Relaxed structures: Pt2Si3

The amount of Rh in Pt2Si3 was varied, by putting it in place of one Si atom (6-fold site) in cells of 40 and 10 atoms. In each cell the atoms and the lattice relaxed.

Pt2Si3 (P63/mmc), relaxed in SOGGA (VASP):
{"group": "P6_3/mmc", "cell": {"a": 3.889, "c": 11.935}, "sites": [["Pt", "4f", "1/3", "2/3", 0.1376], ["Si", "2b", 0, 0, 0.25], ["Si", "4f", "1/3", "2/3", 0.5654]]}

Pt2Si3 (P63/mmc), relaxed in LDA (VASP):
{"group": "P6_3/mmc", "cell": {"a": 3.893, "c": 11.939}, "sites": [["Pt", "4f", "1/3", "2/3", 0.1373], ["Si", "2b", 0, 0, 0.25], ["Si", "4f", "1/3", "2/3", 0.5658]]}

Pt2Si3 (P63/mmc), relaxed in HSE03+SOC (our DFT code):
{"group": "P6_3/mmc", "cell": {"a": 3.9, "c": 11.974}, "sites": [["Pt", "4f", "1/3", "2/3", 0.1372], ["Si", "2b", 0, 0, 0.25], ["Si", "4f", "1/3", "2/3", 0.5651]]}

Rh substituting for Si (6-fold site) in Pt2Si3 (P63/mmc), 4.17% Rh, relaxed in r2SCAN (our DFT code):
{"group": "P-6m2", "cell": {"a": 7.82, "c": 12.03}, "sites": [["Pt", "2h", "1/3", "2/3", 0.3888], ["Pt", "2i", "2/3", "1/3", 0.1129], ["Pt", "6n", 0.1702, 0.3404, 0.115], ["Pt", "6n", 0.333, 0.1665, 0.3864], ["Rh", "1a", 0, 0, 0], ["Si", "1b", 0, 0, 0.5], ["Si", "2h", "1/3", "2/3", 0.1878], ["Si", "2i", "2/3", "1/3", 0.3137], ["Si", "3j", 0.5006, 0.0012, 0], ["Si", "3k", 0.5007, 0.0015, 0.5], ["Si", "6n", 0.1674, 0.3348, 0.3155], ["Si", "6n", 0.3305, 0.1652, 0.1825]]}

Rh substituting for Si (6-fold site) in Pt2Si3 (P63/mmc), 4.17% Rh, relaxed in PBEsol (our DFT code):
{"group": "P-6m2", "cell": {"a": 7.808, "c": 11.983}, "sites": [["Pt", "2h", "1/3", "2/3", 0.3893], ["Pt", "2i", "2/3", "1/3", 0.1124], ["Pt", "6n", 0.1704, 0.3407, 0.1145], ["Pt", "6n", 0.3329, 0.1664, 0.3866], ["Rh", "1a", 0, 0, 0], ["Si", "1b", 0, 0, 0.5], ["Si", "2h", "1/3", "2/3", 0.1872], ["Si", "2i", "2/3", "1/3", 0.3142], ["Si", "3j", 0.5006, 0.0013, 0], ["Si", "3k", 0.5009, 0.0018, 0.5], ["Si", "6n", 0.1675, 0.3349, 0.3161], ["Si", "6n", 0.3299, 0.1649, 0.181]]}

Rh substituting for Si (6-fold site) in Pt2Si3 (P63/mmc), 4.17% Rh, relaxed in SOGGA (VASP):
{"group": "P-6m2", "cell": {"a": 7.779, "c": 11.943}, "sites": [["Pt", "2h", "1/3", "2/3", 0.3896], ["Pt", "2i", "2/3", "1/3", 0.1122], ["Pt", "6n", 0.1703, 0.3407, 0.1141], ["Pt", "6n", 0.3328, 0.1664, 0.387], ["Rh", "1a", 0, 0, 0], ["Si", "1b", 0, 0, 0.5], ["Si", "2h", "1/3", "2/3", 0.1874], ["Si", "2i", "2/3", "1/3", 0.3142], ["Si", "3j", 0.5008, 0.0016, 0], ["Si", "3k", 0.5009, 0.0018, 0.5], ["Si", "6n", 0.1675, 0.3349, 0.3158], ["Si", "6n", 0.3298, 0.1649, 0.1812]]}

Rh substituting for Si (6-fold site) in Pt2Si3 (P63/mmc), 4.17% Rh, relaxed in r2SCAN+SOC (our DFT code):
{"group": "P-6m2", "cell": {"a": 7.814, "c": 12.011}, "sites": [["Pt", "2h", "1/3", "2/3", 0.389], ["Pt", "2i", "2/3", "1/3", 0.1128], ["Pt", "6n", 0.1702, 0.3403, 0.115], ["Pt", "6n", 0.333, 0.1665, 0.3864], ["Rh", "1a", 0, 0, 0], ["Si", "1b", 0, 0, 0.5], ["Si", "2h", "1/3", "2/3", 0.1877], ["Si", "2i", "2/3", "1/3", 0.3137], ["Si", "3j", 0.5006, 0.0013, 0], ["Si", "3k", 0.5008, 0.0016, 0.5], ["Si", "6n", 0.1675, 0.3349, 0.3155], ["Si", "6n", 0.3305, 0.1652, 0.1824]]}

Rh substituting for Si (6-fold site) in Pt2Si3 (P63/mmc), 4.17% Rh, relaxed in HSE06 (our DFT code):
{"group": "P-6m2", "cell": {"a": 7.797, "c": 11.995}, "sites": [["Pt", "2h", "1/3", "2/3", 0.3891], ["Pt", "2i", "2/3", "1/3", 0.1128], ["Pt", "6n", 0.1703, 0.3406, 0.1148], ["Pt", "6n", 0.333, 0.1665, 0.3865], ["Rh", "1a", 0, 0, 0], ["Si", "1b", 0, 0, 0.5], ["Si", "2h", "1/3", "2/3", 0.1875], ["Si", "2i", "2/3", "1/3", 0.3138], ["Si", "3j", 0.501, 0.0019, 0], ["Si", "3k", 0.5008, 0.0017, 0.5], ["Si", "6n", 0.1675, 0.3349, 0.3156], ["Si", "6n", 0.3302, 0.1651, 0.1821]]}

Rh substituting for Si (6-fold site) in Pt2Si3 (P63/mmc), 16.7% Rh, relaxed in r2SCAN (our DFT code):
10
Lattice="3.9279 0 0 -1.964 3.4017 0 0 0 12.0009" pbc="T T T"
Si 1.964 1.134 0.869
Pt 0 2.268 1.551
Rh 0 0 3
Pt 0 2.268 4.449
Si 1.964 1.134 5.131
Si 0 2.268 6.8
Pt 1.964 1.134 7.628
Si 0 0 9.001
Pt 1.964 1.134 10.374
Si 0 2.268 11.202

Rh substituting for Si (6-fold site) in Pt2Si3 (P63/mmc), 16.7% Rh, relaxed in PBEsol (our DFT code):
10
Lattice="3.9305 0 0 -1.9652 3.4039 0 0 0 11.8839" pbc="T T T"
Si 1.965 1.135 0.9
Pt 0 2.269 1.552
Rh 0 0 2.971
Pt 0 2.269 4.39
Si 1.965 1.135 5.042
Si 0 2.269 6.74
Pt 1.965 1.135 7.551
Si 0 0 8.913
Pt 1.965 1.135 10.275
Si 0 2.269 11.086

Rh substituting for Si (6-fold site) in Pt2Si3 (P63/mmc), 16.7% Rh, relaxed in SOGGA (VASP):
10
Lattice="3.9185 0 0 -1.9592 3.3935 0 0 0 11.8308" pbc="T T T"
Si 1.959 1.131 0.891
Pt 0 2.262 1.553
Rh 0 0 2.958
Pt 0 2.262 4.362
Si 1.959 1.131 5.024
Si 0 2.262 6.709
Pt 1.959 1.131 7.521
Si 0 0 8.873
Pt 1.959 1.131 10.225
Si 0 2.262 11.037

Rh substituting for Si (6-fold site) in Pt2Si3 (P63/mmc), 16.7% Rh, relaxed in LDA (VASP):
10
Lattice="3.9194 0 0 -1.9597 3.3943 0 0 0 11.8314" pbc="T T T"
Si 1.96 1.131 0.905
Pt 0 2.263 1.552
Rh 0 0 2.958
Pt 0 2.263 4.364
Si 1.96 1.131 5.011
Si 0 2.263 6.709
Pt 1.96 1.131 7.516
Si 0 0 8.874
Pt 1.96 1.131 10.231
Si 0 2.263 11.038

Rh substituting for Si (6-fold site) in Pt2Si3 (P63/mmc), 16.7% Rh, relaxed in r2SCAN+SOC (our DFT code):
10
Lattice="3.9236 0 0 -1.9618 3.3979 0 0 0 11.985" pbc="T T T"
Si 1.962 1.133 0.861
Pt 0 2.265 1.551
Rh 0 0 2.996
Pt 0 2.265 4.441
Si 1.962 1.133 5.132
Si 0 2.265 6.792
Pt 1.962 1.133 7.621
Si 0 0 8.989
Pt 1.962 1.133 10.356
Si 0 2.265 11.185

Rh substituting for Si (6-fold site) in Pt2Si3 (P63/mmc), 16.7% Rh, relaxed in HSE03+SOC (our DFT code):
10
Lattice="3.9162 0 0 -1.9581 3.3916 0 0 0 11.9584" pbc="T T T"
Si 1.958 1.131 0.873
Pt 0 2.261 1.548
Rh 0 0 2.99
Pt 0 2.261 4.431
Si 1.958 1.131 5.106
Si 0 2.261 6.776
Pt 1.958 1.131 7.605
Si 0 0 8.969
Pt 1.958 1.131 10.332
Si 0 2.261 11.161

Rh substituting for Si (6-fold site) in Pt2Si3 (P63/mmc), 16.7% Rh, relaxed in HSE06 (our DFT code):
10
Lattice="3.9114 0 0 -1.9557 3.3874 0 0 0 11.9895" pbc="T T T"
Si 1.956 1.129 0.871
Pt 0 2.258 1.549
Rh 0 0 2.997
Pt 0 2.258 4.446
Si 1.956 1.129 5.124
Si 0 2.258 6.79
Pt 1.956 1.129 7.626
Si 0 0 8.992
Pt 1.956 1.129 10.358
Si 0 2.258 11.194
